Orthorhombic AlGaTiO5 from first principles

AlGaTiO5 was modelled from Al2TiO5 (Cmcm) by replacing 50% of the Al by Ga in an ordered pattern.

Method
r2SCAN: meta-GGA DFT (VASP), gave the structure
HSE06: hybrid DFT (VASP), at the r2SCAN geometry
PBEsol: plane-wave DFT (VASP), relaxed for itself

Computing times, on virtual CPUs of a shared AMD EPYC server
Method | k-points | One run
r2SCAN (VASP) | 8×8×3 | not given
PBEsol (VASP) | 8×8×3 | not given
LAK (VASP) | 8×8×3 | not given
r2SCAN-L (VASP) | 8×8×3 | not given
HSE06 (VASP) | 4×4×2 | not given
PBEsol+DMFT (w2dynamics) | 10×10×4 | 14 min on 8 CPUs
One run is the wall time to compute the 16-atom cell from scratch, at fixed geometry with those k-points, plus any analysis of its bands, orbitals and charges, which differs between methods. DMFT's k-points and times are for primitive cells, which can have fewer atoms, and one run covers its bands and all the iterations of its loop.

Structure
The crystal is orthorhombic (Cmc21). Its primitive cell in POSCAR format:
AlGaTiO5
1.0
1.8106 -4.7949 0
1.8106 4.7949 0
0 0 9.8211
O Ga Al Ti
10 2 2 2
Direct
0.7564 0.2436 0.2599
0.2436 0.7564 0.7599
0.9475 0.0525 0.6124
0.0376 0.9624 0.3766
0.0525 0.9475 0.1124
0.9624 0.0376 0.8766
0.6918 0.3082 0.5708
0.3117 0.6883 0.4296
0.3082 0.6918 0.0708
0.6883 0.3117 0.9296
0.8656 0.1344 0.0562
0.1344 0.8656 0.5562
0.1441 0.8559 0.9415
0.8559 0.1441 0.4415
0.1812 0.8188 0.2531
0.8188 0.1812 0.7531

Properties
Band gap (eV): r2SCAN gives 3.55, HSE06 gives 4.80, PBEsol gives 3.11
Formation energy (eV/atom): r2SCAN gives −2.941, PBEsol gives −2.751
Volume per atom (Å³): r2SCAN gives 10.66, PBEsol gives 10.66
Harmonic-mean electron mass (m_e): r2SCAN gives 2.797

In r2SCAN the valence edge is mainly O p; the conduction edge is mainly Ti d. Dynamical mean-field theory (PBEsol+DMFT in w2dynamics; U = 4.6 eV and J = 0.57 eV on Ti d; a static U of 8 eV on O p) describes the paramagnet at 600 K. Such results depend on U and J, and a gap is typically 0.6 eV off. The paramagnet is an insulator, whose states are 2% Ti d just below the gap and 88% just above. It has a gap of about 4.3 eV and no large unscreened d moment.

Stability
At 0 K, the machine-learned potential MACE-MPA-0 finds no imaginary vibration in a supercell of 64 atoms. Its r2SCAN energy of mixing from Al2TiO5 and Ga2TiO5 in the Cmcm structure is +5 meV/atom.